Computed properties of NbAl12 (Im-3)

This crystal was derived from WAl12 (Im-3) by replacing W by Nb.

PBE: plane-wave DFT (Quantum ESPRESSO), gave the structure
MACE-MPA-0: machine-learned potential, relaxed for itself

Computing times, on virtual CPUs of a shared server
Method | k-points | One run
PBE (Quantum ESPRESSO) | 6×6×6 | 1.8 min on 2 CPUs
MACE-MPA-0 | n/a | under 1 s on 1 CPU
One run is the wall time to compute the 13-atom cell from scratch, at fixed geometry with those k-points, plus any analysis of its bands, orbitals and charges, which differs between methods.

The density of states is a broadened average over interpolated bands, and can be 20% or more from the value at the Fermi level itself.

data_NbAl12
_symmetry_space_group_name_H-M 'Im-3'
_symmetry_Int_Tables_number 204
_cell_length_a 7.663
_cell_length_b 7.663
_cell_length_c 7.663
_cell_angle_alpha 90
_cell_angle_beta 90
_cell_angle_gamma 90
loop_
_atom_site_label
_atom_site_fract_x
_atom_site_fract_y
_atom_site_fract_z
Al1 0 0.187 0.3101
Nb1 0 0 0

At 0 K, MACE-MPA-0 finds no imaginary vibration at the zone centre.

Property | PBE | MACE-MPA-0
Formation energy (eV/atom) | −0.086 | −0.114
Volume per atom (Å³) | 17.31 | 16.90
Bulk modulus (GPa) | n/a | 87
Density of states within 0.4 eV of E_F (states/eV per atom) | 0.47 | n/a

It has no band gap in PBE, and the states at the Fermi level are mainly Al p and Nb d.